Relaxed structures: SrPd2ZnGa

One point defect at a time was put into SrPd2ZnGa: Ga interstitial; O interstitial. The perfect cell has 25 atoms. Its lattice was held, and the atoms relaxed.

A neutral Ga interstitial in SrPd2ZnGa (I-4m2), 25-atom cell, relaxed in r2SCAN:
26
Lattice="2.1604 6.4813 -5.3792 -6.4813 2.1604 -5.3792 2.1604 6.4813 5.3792" pbc="T T T"
Ga -4.407 6.53 -8.04
Zn -2.156 8.656 -7.889
Sr -2.722 6.486 -5.312
Zn 0 6.481 -5.284
Sr -2.16 10.802 -5.233
Pd -4.321 4.321 -3.944
Pd -0.103 4.376 -3.917
Pd 0.103 8.587 -3.917
Pd -4.304 8.664 -3.832
Pd -0.017 12.94 -3.832
Ga -2.074 8.593 -2.661
Ga -2.23 4.265 -2.567
Ga 0 6.481 -2.571
Ga 2.23 8.698 -2.567
Zn 0.029 10.736 -2.604
Zn -4.325 6.467 -2.509
Pd -2.16 10.802 -1.377
Pd -2.11 6.427 -1.266
Pd 2.11 6.536 -1.266
Pd -2.144 2.138 -1.249
Pd 2.144 10.825 -1.249
Sr -0.06 4.343 0.109
Sr -3.759 8.637 0.067
Sr 0.06 8.62 0.109
Ga 0 6.481 2.785
Zn 2.132 8.708 2.775

A neutral Ga interstitial in SrPd2ZnGa (I-4m2), 25-atom cell, relaxed in PBEsol:
26
Lattice="2.1336 6.4008 -5.3855 -6.4008 2.1336 -5.3855 2.1336 6.4008 5.3855" pbc="T T T"
Ga -4.316 6.452 -8.055
Zn -2.127 8.551 -7.914
Sr -2.688 6.413 -5.323
Zn 0 6.401 -5.261
Sr -2.134 10.668 -5.233
Pd -4.267 4.267 -3.99
Pd -0.092 4.301 -3.91
Pd 0.092 8.5 -3.91
Pd 0.015 12.786 -3.885
Ga -2.085 8.483 -2.67
Ga -2.214 4.206 -2.574
Ga 0 6.401 -2.569
Ga 2.214 8.596 -2.574
Zn 0.042 10.634 -2.598
Zn -4.274 6.384 -2.528
Pd -2.134 10.668 -1.367
Pd -2.085 6.341 -1.254
Pd 2.085 6.461 -1.254
Pd -2.13 2.121 -1.211
Pd 2.13 10.681 -1.211
Sr -0.052 4.275 0.098
Sr -3.713 8.522 0.062
Sr 0.052 8.526 0.098
Pd 2.118 6.417 1.5
Ga 0 6.401 2.81
Zn 2.091 8.569 2.788

A neutral O interstitial in SrPd2ZnGa (I-4m2), 25-atom cell, relaxed in r2SCAN:
26
Lattice="2.1604 6.4813 -5.3792 -6.4813 2.1604 -5.3792 2.1604 6.4813 5.3792" pbc="T T T"
Ga -4.363 6.387 -8.081
Zn -2.219 8.57 -8.124
Sr -2.203 6.418 -5.455
Sr -2.224 10.748 -5.388
Pd -4.343 4.248 -4.071
Pd -0.063 8.588 -4.071
Pd -0.048 4.286 -4.006
Pd -0.043 12.899 -4.05
Ga 2.118 8.578 -2.87
Ga -2.221 4.298 -2.738
Zn -4.336 6.4 -2.74
Zn -0.07 6.435 -2.74
Ga -2.185 8.538 -2.738
Zn -0.027 10.747 -2.745
Pd -2.235 2.154 -1.418
Pd 2.101 6.3 -1.401
Pd -2.203 6.418 -1.369
Pd -2.171 10.681 -1.418
Pd 2.135 10.856 -1.401
O 2.118 8.578 -0.985
Sr -0.029 4.254 -0.039
Sr -0.022 8.569 -0.008
Sr 4.265 12.902 -0.039
Pd 2.123 6.389 1.373
Ga -0.043 6.448 2.677
Zn 2.118 8.578 2.703

A neutral O interstitial in SrPd2ZnGa (I-4m2), 25-atom cell, relaxed in PBEsol:
26
Lattice="2.1336 6.4008 -5.3855 -6.4008 2.1336 -5.3855 2.1336 6.4008 5.3855" pbc="T T T"
Ga -4.317 6.306 -8.09
Zn -2.19 8.475 -8.133
Sr -2.176 6.338 -5.471
Sr -2.181 10.614 -5.387
Pd -4.289 4.204 -4.102
Pd -0.062 8.471 -4.102
Pd -0.042 12.739 -4.06
Pd -0.047 4.233 -4.049
Ga 2.091 8.471 -2.866
Ga -2.187 4.248 -2.743
Zn -4.279 6.325 -2.739
Zn -0.073 6.35 -2.739
Ga -2.164 8.428 -2.743
Zn -0.028 10.601 -2.747
Pd -2.202 2.129 -1.4
Pd 2.073 6.234 -1.392
Pd -2.149 10.547 -1.4
Pd 2.11 10.709 -1.392
Pd -2.176 6.338 -1.34
O 2.091 8.471 -0.958
Sr -0.029 4.2 -0.033
Sr -0.037 8.463 -0.001
Sr 4.212 12.743 -0.033
Pd 2.096 6.309 1.337
Ga -0.034 6.369 2.681
Zn 2.091 8.471 2.689
